Orthorhombic WMo3VC5 from first principles

This crystal was derived from WMo3CrC5 (Amm2; itself made from MoC by substitution) by replacing Cr by V.

We optimised the atoms and lattice with plane-wave r2SCAN in VASP, keeping the symmetry. For comparison we relaxed it with the machine-learned potential PET-OMat-S.

Computing times, on virtual CPUs of a shared Intel Xeon server
Method | k-points | One run
r2SCAN (VASP) | 12×11×11 | not given
r2SCAN (GPAW) | 12×11×11 | 26 min on 8 CPUs
MS-PBEl (VASP) | 12×11×11 | not given
LAK (VASP) | 12×11×11 | not given
PET-OMat-S | n/a | under 1 s on 1 CPU
One run is the wall time to compute the 10-atom cell from scratch, at fixed geometry with those k-points, plus any analysis of its bands, orbitals and charges, which differs between methods.

The formation energy's elemental references include diamond-cubic C. The density of states is a broadened average over interpolated bands, and can be 20% or more from the value at the Fermi level itself.

data_WMo3VC5
_symmetry_space_group_name_H-M 'Amm2'
_symmetry_Int_Tables_number 38
_cell_length_a 2.803
_cell_length_b 2.901
_cell_length_c 25.042
_cell_angle_alpha 90
_cell_angle_beta 90
_cell_angle_gamma 90
loop_
_atom_site_label
_atom_site_fract_x
_atom_site_fract_y
_atom_site_fract_z
C1 0.5 0 0.4684
C2 0.5 0 0.0641
C3 0.5 0 0.6661
C4 0.5 0 0.2667
C5 0.5 0 0.8679
V1 0 0 0.9996
Mo1 0 0 0.5978
Mo2 0 0 0.8008
Mo3 0 0 0.4022
W1 0 0 0.1997

Property | Method and value
Formation energy (eV/atom) | r2SCAN gives −0.195, PET-OMat-S gives −0.202
Volume per atom (Å³) | r2SCAN gives 10.18, PET-OMat-S gives 10.20
Bulk modulus (GPa) | PET-OMat-S gives 343
Density of states at E_F (states/eV per atom) | r2SCAN gives 0.38

It has no band gap in r2SCAN, and the states at the Fermi level are mainly Mo d and V d.

At 0 K, PET-OMat-S finds no imaginary vibration in a supercell of 40 atoms.